Relaxed structures: Si5C2Ge3

Films of Si5C2Ge3 with (010) faces were cut to different thicknesses. Each has the bulk's composition, and bare surfaces. Indices refer to the conventional cell of the ordered crystal (Cm). The in-plane lattice was held at the bulk's, and all atoms relaxed.

The (010) surface of Si5C2Ge3 (Cm), 3.5 Å film, relaxed in PBEsol:
20
Lattice="10.7419 -0.0224 0 -2.6896 8.4654 0 0 0 14.7682" pbc="T T F"
Ge -0.468 3.811 5.64
Ge 1.089 7.509 5.796
Ge 8.937 0.266 6.074
Si -0.558 6.002 6.699
Si -2.386 8.352 7.03
Si 3.345 1.004 7.099
Si 8.939 2.44 7.093
Si 1.126 2.98 7.179
C 1.559 1.209 7.26
C 4.583 2.324 7.409
C 8.609 6.546 7.359
C 5.585 5.431 7.508
Si 5.152 7.202 7.589
Si 4.33 4.109 7.738
Si 7.372 5.225 7.669
Si 2.223 6.684 7.676
Si 6.157 1.758 8.069
Ge 2.222 4.51 8.694
Ge 7.805 3.265 8.972
Ge 3.558 8.033 9.128

The (010) surface of Si5C2Ge3 (Cm), 5.3 Å film, relaxed in PBEsol (doubtful: the cell's symmetry or starting geometry may have kept it from a lower structure):
30
Lattice="10.7419 -0.0224 0 -2.6896 8.4654 0 0 0 16.5364" pbc="T T F"
Ge 0.808 7.488 5.894
Ge 9.916 0.118 6.033
Ge 0.206 3.946 6.002
C 4.347 2.394 6.731
Si 9.341 2.329 6.812
C 5.704 5.417 6.768
Si 3.061 1.125 6.949
Si 4.358 4.195 6.857
Si 5.44 7.207 6.895
Si -0.791 5.966 6.987
C 1.647 1.198 8.268
Si 5.34 1.896 8.268
Si 0.677 2.838 8.268
Ge 7.536 2.983 8.268
Ge 2.38 4.698 8.268
Si 6.907 5.284 8.268
C 8.57 6.347 8.268
Si 1.276 6.833 8.268
Ge 3.492 8.024 8.268
Si -2.492 8.29 8.268
Si -0.791 5.966 9.549
Si 3.061 1.125 9.588
Si 5.44 7.207 9.642
Si 9.341 2.329 9.725
Si 4.358 4.195 9.68
C 4.347 2.394 9.805
C 5.704 5.417 9.768
Ge 9.916 0.118 10.503
Ge 0.206 3.946 10.534
Ge 0.808 7.488 10.643

The (010) surface of Si5C2Ge3 (Cm), 7.1 Å film, relaxed in PBEsol:
40
Lattice="10.7419 -0.0224 0 -2.6896 8.4654 0 0 0 18.3046" pbc="T T F"
Ge 0.467 7.553 5.62
Ge 0.19 4.044 6.085
Ge 10.022 0.168 6.19
Si 4.459 4.136 6.838
Si 5.486 7.198 6.846
Si 2.996 1.128 6.934
C 4.369 2.327 6.869
Si 9.457 2.384 6.942
C 5.766 5.415 6.902
Si -0.843 6.084 7.012
Si 1.511 6.699 7.766
Ge 3.555 7.975 7.958
Ge 2.588 4.602 8.14
Si 5.53 1.822 8.214
Ge 7.604 3.015 8.303
Si 7.009 5.3 8.299
C 1.828 1.177 8.416
Si 0.893 2.868 8.406
C 8.649 6.403 8.416
Si -2.359 8.361 8.354
C 4.623 2.181 9.888
C 5.854 5.399 9.889
Si 4.919 7.089 9.899
Si 2.982 1.079 10.005
Si 4.357 4.118 9.95
Ge 0.888 7.259 10.001
Si -1.186 6.066 10.091
Ge 9.304 0.358 10.165
Ge -0.471 3.754 10.346
Si 8.227 2.456 10.539
Si 5.873 1.84 11.293
C 1.74 1.194 11.403
Si 7.022 5.35 11.371
C 8.395 6.548 11.435
Si 2.741 6.628 11.363
Si 1.46 2.977 11.459
Si -2.257 8.38 11.466
Ge 3.306 4.412 12.114
Ge 4.216 8.266 12.22
Ge 7.183 3.309 12.685
